Relaxed structures: Pt4Pd4Bi

Films of Pt4Pd4Bi were cut with (100) or (110) faces. Each has the bulk's composition, and bare surfaces. Indices refer to the conventional cell of the ordered crystal (I4/mmm). The in-plane lattice was held at the bulk's, and all atoms relaxed.

The (100) surface of Pt4Pd4Bi (I4/mmm), 8.5 Å film, relaxed in r2SCAN:
18
Lattice="8.5192 0 0 0 3.9658 0 0 0 20.1021" pbc="T T F"
Pd 2.694 0 6.53
Pd 5.825 0 6.53
Pt 0 0 6.876
Bi 4.26 1.983 7.641
Pt 1.353 1.983 8.038
Pt 7.166 1.983 8.038
Pd 2.78 0 9.277
Pd 5.739 0 9.277
Pt 0 0 9.623
Pt 4.26 1.983 10.479
Pd 1.479 1.983 10.825
Pd 7.04 1.983 10.825
Pt 2.906 0 12.065
Pt 5.613 0 12.065
Bi 0 0 12.461
Pt 4.26 1.983 13.226
Pd 1.565 1.983 13.572
Pd 6.954 1.983 13.572

The (100) surface of Pt4Pd4Bi (I4/mmm), 8.5 Å film, relaxed in PBEsol:
18
Lattice="8.4623 0 0 0 3.9365 0 0 0 20.1021" pbc="T T F"
Pd 2.665 0 6.568
Pd 5.797 0 6.568
Pt 0 0 6.872
Bi 4.231 1.968 7.656
Pt 1.344 1.968 8.052
Pt 7.118 1.968 8.052
Pd 2.77 0 9.295
Pd 5.692 0 9.295
Pt 0 0 9.598
Pt 4.231 1.968 10.504
Pd 1.461 1.968 10.807
Pd 7.002 1.968 10.807
Pt 2.887 0 12.05
Pt 5.575 0 12.05
Bi 0 0 12.446
Pt 4.231 1.968 13.23
Pd 1.566 1.968 13.534
Pd 6.897 1.968 13.534

The (110) surface of Pt4Pd4Bi (I4/mmm), 12.0 Å film, relaxed in r2SCAN:
18
Lattice="6.3419 -0.0015 0 -1.2391 3.7672 0 0 0 23.0438" pbc="T T F"
Pd 0 0 6.423
Pt 3.717 1.223 6.581
Pt 1.386 2.543 6.581
Bi -0.62 1.884 8.408
Pd 1.925 0.633 8.577
Pd 3.178 3.133 8.577
Pd 0 0 10.536
Pt 3.806 1.252 10.568
Pt 1.297 2.514 10.568
Pt 1.917 0.63 12.476
Pd -0.62 1.884 12.507
Pt 3.186 3.135 12.476
Pd 3.797 1.249 14.467
Pd 1.305 2.517 14.467
Bi 0 0 14.635
Pt 2.005 0.659 16.463
Pt 3.098 3.106 16.463
Pd -0.62 1.884 16.621

The (110) surface of Pt4Pd4Bi (I4/mmm), 12.0 Å film, relaxed in PBEsol:
18
Lattice="6.2991 -0.0001 0 -1.2299 3.7394 0 0 0 23.0438" pbc="T T F"
Pd 0 0 6.473
Pt 3.695 1.215 6.614
Pt 1.374 2.524 6.614
Bi -0.615 1.87 8.441
Pd 1.92 0.631 8.592
Pd 3.15 3.108 8.592
Pd 0 0 10.547
Pt 3.78 1.243 10.57
Pt 1.289 2.496 10.57
Pt 1.904 0.626 12.473
Pd -0.615 1.87 12.497
Pt 3.165 3.113 12.473
Pd 3.765 1.238 14.452
Pd 1.305 2.501 14.452
Bi 0 0 14.603
Pt 1.989 0.654 16.43
Pt 3.08 3.085 16.43
Pd -0.615 1.87 16.571
